Relaxed structures: NbRu2NiAl2

Films of NbRu2NiAl2 with (010) faces were cut to different thicknesses. Each has the bulk's composition, and bare surfaces. Indices refer to the conventional cell of the ordered crystal (Amm2). The in-plane lattice was held at the bulk's, and all atoms relaxed.

NbRu2NiAl2 (Amm2), relaxed in PBEsol:
{"group": "Amm2", "cell": {"a": 3.109, "b": 4.181, "c": 12.578}, "sites": [["Al", "2a", 0, 0, 0.3315], ["Al", "2a", 0, 0, 0.6716], ["Nb", "2a", 0, 0, 0.0002], ["Ni", "2b", 0.5, 0, 0.8317], ["Ru", "2b", 0.5, 0, 0.1685], ["Ru", "2b", 0.5, 0, 0.4965]]}

NbRu2NiAl2 (Amm2), relaxed in r2SCAN+rVV10:
{"group": "Amm2", "cell": {"a": 3.114, "b": 4.188, "c": 12.58}, "sites": [["Al", "2a", 0, 0, 0.3309], ["Al", "2a", 0, 0, 0.6723], ["Nb", "2a", 0, 0, 0], ["Ni", "2b", 0.5, 0, 0.832], ["Ru", "2b", 0.5, 0, 0.1686], ["Ru", "2b", 0.5, 0, 0.4963]]}

The (010) surface of NbRu2NiAl2 (Amm2), 4.2 Å film, relaxed in r2SCAN:
12
Lattice="12.6107 0 0 0 3.1207 0 0 0 15.0904" pbc="T T F"
Al 10.496 0 6.417
Ru 8.384 1.56 6.448
Al 2.172 0 6.551
Nb 6.31 0 6.582
Ru 0.011 1.56 6.564
Ni 4.154 1.56 6.716
Ni 10.46 1.56 8.374
Nb 0.004 0 8.509
Al 8.477 0 8.539
Ru 6.317 1.56 8.526
Ru 2.078 1.56 8.642
Al 4.191 0 8.674

The (010) surface of NbRu2NiAl2 (Amm2), 4.2 Å film, relaxed in PBEsol:
12
Lattice="12.5778 0 0 0 3.1086 0 0 0 15.0904" pbc="T T F"
Al 10.467 0 6.373
Al 2.167 0 6.518
Ru 0.007 1.554 6.536
Ru 8.356 1.554 6.481
Nb 6.297 0 6.621
Ni 4.15 1.554 6.744
Ni 10.439 1.554 8.347
Nb 0.008 0 8.469
Al 8.456 0 8.572
Ru 2.067 1.554 8.609
Ru 6.296 1.554 8.555
Al 4.178 0 8.717

The (010) surface of NbRu2NiAl2 (Amm2), 4.2 Å film, relaxed in r2SCAN+rVV10:
12
Lattice="12.58 0 0 0 3.1145 0 0 0 15.0904" pbc="T T F"
Al 10.471 0 6.402
Al 2.168 0 6.542
Ru 8.361 1.557 6.453
Nb 6.291 0 6.585
Ru 0.012 1.557 6.556
Ni 4.146 1.557 6.726
Ni 10.436 1.557 8.364
Nb 0.001 0 8.505
Al 8.458 0 8.549
Ru 6.302 1.557 8.534
Ru 2.071 1.557 8.637
Al 4.181 0 8.688

The (010) surface of NbRu2NiAl2 (Amm2), 6.3 Å film, relaxed in r2SCAN:
18
Lattice="12.6107 0 0 0 3.1207 0 0 0 17.1808" pbc="T T F"
Nb 6.328 0 6.387
Al 2.139 0 6.505
Ru 12.552 1.56 6.538
Al 10.479 0 6.551
Ru 8.311 1.56 6.552
Ni 4.271 1.56 6.691
Nb 0.022 0 8.59
Al 4.249 0 8.59
Al 8.431 0 8.59
Ru 2.198 1.56 8.59
Ru 6.303 1.56 8.59
Ni 10.438 1.56 8.59
Ni 4.271 1.56 10.49
Al 10.479 0 10.63
Ru 8.311 1.56 10.629
Ru 12.552 1.56 10.643
Al 2.139 0 10.676
Nb 6.328 0 10.794

The (010) surface of NbRu2NiAl2 (Amm2), 6.3 Å film, relaxed in PBEsol:
18
Lattice="12.5778 0 0 0 3.1086 0 0 0 17.1808" pbc="T T F"
Nb 6.314 0 6.402
Al 2.124 0 6.5
Al 10.456 0 6.534
Ru 8.281 1.554 6.561
Ru 12.522 1.554 6.551
Ni 4.263 1.554 6.695
Nb 0.025 0 8.59
Al 4.241 0 8.59
Al 8.413 0 8.59
Ru 2.199 1.554 8.59
Ru 6.288 1.554 8.59
Ni 10.402 1.554 8.59
Ni 4.263 1.554 10.486
Al 10.456 0 10.647
Ru 8.281 1.554 10.62
Ru 12.522 1.554 10.629
Al 2.124 0 10.681
Nb 6.314 0 10.778

The (010) surface of NbRu2NiAl2 (Amm2), 6.3 Å film, relaxed in r2SCAN+rVV10:
18
Lattice="12.58 0 0 0 3.1145 0 0 0 17.1808" pbc="T T F"
Nb 6.31 0 6.387
Al 2.135 0 6.501
Al 10.453 0 6.548
Ru 12.522 1.557 6.539
Ru 8.293 1.557 6.555
Ni 4.26 1.557 6.694
Nb 0.022 0 8.59
Al 4.238 0 8.59
Al 8.411 0 8.59
Ru 2.191 1.557 8.59
Ru 6.288 1.557 8.59
Ni 10.413 1.557 8.59
Ni 4.26 1.557 10.487
Al 10.453 0 10.633
Ru 8.293 1.557 10.626
Ru 12.522 1.557 10.642
Al 2.135 0 10.68
Nb 6.31 0 10.794

The (010) surface of NbRu2NiAl2 (Amm2), 8.4 Å film, relaxed in r2SCAN:
24
Lattice="12.6107 0 0 0 3.1207 0 0 0 19.2713" pbc="T T F"
Nb 6.306 0 6.399
Al 2.182 0 6.483
Al 10.448 0 6.53
Ru 8.31 1.56 6.532
Ru 12.554 1.56 6.54
Ni 4.238 1.56 6.708
Nb 0.027 0 8.498
Ru 6.287 1.56 8.54
Al 4.232 0 8.629
Al 8.429 0 8.576
Ru 2.162 1.56 8.626
Ni 10.489 1.56 8.642
Al 10.537 0 10.642
Ni 4.184 1.56 10.629
Ru 8.468 1.56 10.645
Al 2.124 0 10.695
Ru 12.592 1.56 10.731
Nb 6.332 0 10.773
Ni 10.543 1.56 12.564
Al 4.143 0 12.741
Ru 2.004 1.56 12.739
Ru 6.249 1.56 12.731
Al 8.487 0 12.788
Nb 0 0 12.872

The (010) surface of NbRu2NiAl2 (Amm2), 8.4 Å film, relaxed in PBEsol:
24
Lattice="12.5778 0 0 0 3.1086 0 0 0 19.2713" pbc="T T F"
Nb 6.289 0 6.44
Al 2.172 0 6.472
Al 10.422 0 6.513
Ru 12.53 1.554 6.535
Ru 8.272 1.554 6.558
Ni 4.233 1.554 6.731
Nb 0.027 0 8.482
Al 8.409 0 8.595
Ru 2.159 1.554 8.619
Ru 6.272 1.554 8.565
Ni 10.458 1.554 8.633
Al 4.224 0 8.653
Al 10.513 0 10.618
Ni 4.169 1.554 10.638
Al 2.121 0 10.676
Ru 8.448 1.554 10.653
Ru 12.561 1.554 10.706
Nb 6.316 0 10.79
Ni 10.522 1.554 12.54
Ru 1.983 1.554 12.713
Ru 6.241 1.554 12.736
Nb 0 0 12.831
Al 4.133 0 12.758
Al 8.461 0 12.799

The (010) surface of NbRu2NiAl2 (Amm2), 8.4 Å film, relaxed in r2SCAN+rVV10:
24
Lattice="12.58 0 0 0 3.1145 0 0 0 19.2713" pbc="T T F"
Nb 6.286 0 6.403
Al 2.177 0 6.48
Al 10.423 0 6.531
Ru 8.289 1.557 6.539
Ru 12.525 1.557 6.543
Ni 4.228 1.557 6.716
Nb 0.027 0 8.501
Ru 6.272 1.557 8.545
Al 4.221 0 8.635
Al 8.411 0 8.579
Ru 2.158 1.557 8.626
Ni 10.464 1.557 8.641
Al 10.511 0 10.636
Ni 4.174 1.557 10.63
Ru 8.448 1.557 10.645
Al 2.121 0 10.692
Ru 12.562 1.557 10.727
Nb 6.317 0 10.771
Ni 10.518 1.557 12.555
Al 4.133 0 12.74
Ru 1.999 1.557 12.732
Ru 6.235 1.557 12.729
Al 8.467 0 12.792
Nb 12.576 0 12.869
